Crystal record: Cd4MgBeSe5Te (Cm)

This crystal was derived from Cd4Zn2Se5Te (Cm; itself made from CdSe by substitution) by replacing 50% of the Zn by Mg in an ordered pattern, then replacing Zn by Be.

Method
Structure relaxed by HSE06 in our DFT code. Also run on that structure: the hybrid DD-r2SCANH+SOC (our DFT code). Relaxed separately: r2SCAN (our DFT code).

Computing times, on virtual CPUs of a shared AMD EPYC server
Method | k-points | One run
HSE06 (our DFT code) | 4×4×2 | 2.4 min on 2 CPUs
r2SCAN (our DFT code) | 6×6×3 | 3.9 min on 1 CPU
r2SCAN+D3(BJ) (our DFT code) | 6×6×3 | 1.9 min on 1 CPU
DD-r2SCANH+SOC (our DFT code) | 3×3×2 | 5.3 min on 8 CPUs
One run is the wall time to compute the 12-atom cell from scratch, at fixed geometry with those k-points, plus any analysis of its bands, orbitals and charges, which differs between methods. One run of DD-r2SCANH+SOC (our DFT code) leaves out the run for its permittivity. Semilocal runs correct the energies, forces and stresses of HSE06 (our DFT code) for a coarse k-mesh, and a single run's time leaves them out.

DD-r2SCANH is a dielectric-dependent global hybrid on r2SCAN, whose share of exact exchange is 1/ε∞. By the cell's electronic permittivity in r2SCAN, 1/ε∞ is 16.6%. The HSE06 k-mesh is coarse, which can put its gap about 0.05 eV off.

Structure
The crystal is monoclinic (Cm). Its primitive cell in extended XYZ format, in Å:
12
Lattice="1.0989 -4.0852 0 7.118 4.1051 0.0065 -2.6627 -0.7163 9.7825" pbc="T T T"
Mg 5.215 1.403 2.637
Be 3.29 -1.305 5.533
Se 3.609 -1.22 7.742
Se 3.385 0.911 0.954
Se 0.324 -2.103 1.491
Se 1.732 0.466 4.935
Se -0.432 -2.307 7.481
Cd 1.454 -1.799 9.193
Cd 4.389 1.181 8.606
Cd 1.162 0.313 2.304
Cd -0.64 -0.172 5.956
Te 5.368 -0.746 4.327

Properties
Property | Method and value
Band gap (eV) | HSE06 gives 1.77, r2SCAN gives 1.36, DD-r2SCANH+SOC gives 2.12
Formation energy (eV/atom) | HSE06 gives −0.795, r2SCAN gives −0.798
Volume per atom (Å³) | HSE06 gives 27.39, r2SCAN gives 27.34
Harmonic-mean electron mass (m_e) | r2SCAN gives 0.145
Harmonic-mean hole mass (m_e) | r2SCAN gives 0.40

In HSE06 the gap is direct. PBEsol in our DFT code disagrees on the band gap, giving 0.81 eV. AM05 in the program Quantum ESPRESSO disagrees on the band gap, giving 0.82 eV.

Stability
At 0 K, HSE06 finds no imaginary vibration at the zone centre.